Magnetic moments of CaVBO4 (Ccc2)

The starting structure is that of CaGaBO4 (Ccc2), with Ga replaced by V.

Method
VASP relaxed the atoms and the lattice in PBE+U, with PBE PAW potentials (B, O, Ca_pv, V_pv), a 520 eV cutoff, Gaussian smearing of 0.05 eV, U = 3.25 eV on V d and 3×3×4 k-points along the computed cell's own vectors. r2SCAN was run once at that geometry, with no U, from the same starting spins. The spins are collinear and spin–orbit coupling is left out, so no moment has an orbital part. An atom's moment is the part within a sphere round it, so the atoms' moments needn't add up to the cell's. In a test, such moments on V to Ni lay typically 0.2 to 0.4 μB from measured ordered moments. In a test, a search of spin orders like the one below ended with antiparallel spins for three in four known antiferromagnets, and with parallel ones for seven in eight ferromagnets.

Computing times, on virtual CPUs of a shared Intel Xeon server
Method | k-points | Work | Runs | Total CPU time
PBE+U (VASP) | 3×3×4 | 1 cell of 28 atoms, relaxed | 4 | 2.2 h
r2SCAN (VASP) | 3×3×4 | 1 cell of 28 atoms, fixed geometry | 1 | 65 min
A total includes any relaxation, mostly from another method's geometry, and further runs for band edges, spin states, other properties or references, whose cells and meshes can differ.

The PBE+U formation energy is against the pure elements, each relaxed by the same method but with no U on V. It includes the fitted corrections of Wang et al. (2021) that the Materials Project uses: −0.687 eV for each O and −1.700 eV for each V. In a test on known compounds, such values lay typically 0.05 eV per atom from measured enthalpies, and over 0.18 in one case of ten. It doesn't show whether the crystal is stable against other compounds.

Results
Net spin moment of the 28-atom cell: PBE+U gives 8.00 μB, r2SCAN gives 8.00 μB
Formation energy: PBE+U gives −2.903 eV/atom
Volume: PBE+U gives 14.33 Å³ per atom

In PBE+U the state given has parallel spins, and a gap at the computed k-points. Its spins started with sizes of 3 μB on V. The crystal was first relaxed from a start with parallel spins, and two other patterns of signs were then tried at that geometry. The first state is the one given. The nearest other had antiparallel spins that cancel, and lay within 1 meV per atom of V of it, above or below. So small a difference leaves the true order open. The relaxation kept the symmetry of the atoms and their starting spins. Any distortions of under 0.02 Å were then averaged out.

Structure
The crystal is orthorhombic (Ccc2). Its 28-atom cell in extended XYZ format, in Å:
28
Lattice="4.2605 -7.8515 0 4.2605 7.8515 0 0 0 5.9993" pbc="T T T"
B 2.103 1.667 0.857
B 6.418 1.667 3.857
B 6.418 -1.667 0.857
B 2.103 -1.667 3.857
O 7.222 2.019 4.941
O 5.325 0.879 4.132
O 4.622 3.571 0.688
O 5.325 -0.879 1.132
O 3.196 -0.879 4.132
O 1.813 2.09 5.557
O 3.899 3.571 3.688
O 4.622 -3.571 3.688
O 6.708 2.09 2.557
O 1.299 2.019 1.941
O 6.708 -2.09 5.557
O 3.899 -3.571 0.688
O 7.222 -2.019 1.941
O 1.299 -2.019 4.941
O 3.196 0.879 1.132
O 1.813 -2.09 2.557
Ca 5.45 1.41 0.574
Ca 3.071 1.41 3.574
Ca 3.071 -1.41 0.574
Ca 5.45 -1.41 3.574
V 4.039 -4.646 2.245
V 4.039 4.646 5.244
V 4.482 -4.646 5.244
V 4.482 4.646 2.245

Spin moments in μB, in the same order of atoms:
PBE+U: 0.01 0.01 0.01 0.01 0.00 0.00 −0.02 0.00 0.00 −0.01 −0.02 −0.02 −0.01 0.00 −0.01 −0.02 0.00 0.00 0.00 −0.01 0.01 0.01 0.01 0.01 1.91 1.91 1.91 1.91
r2SCAN: 0.02 0.02 0.02 0.02 0.00 0.00 −0.02 0.00 0.00 −0.01 −0.02 −0.02 −0.01 0.00 −0.01 −0.02 0.00 0.00 0.00 −0.01 0.01 0.01 0.01 0.01 1.86 1.86 1.86 1.86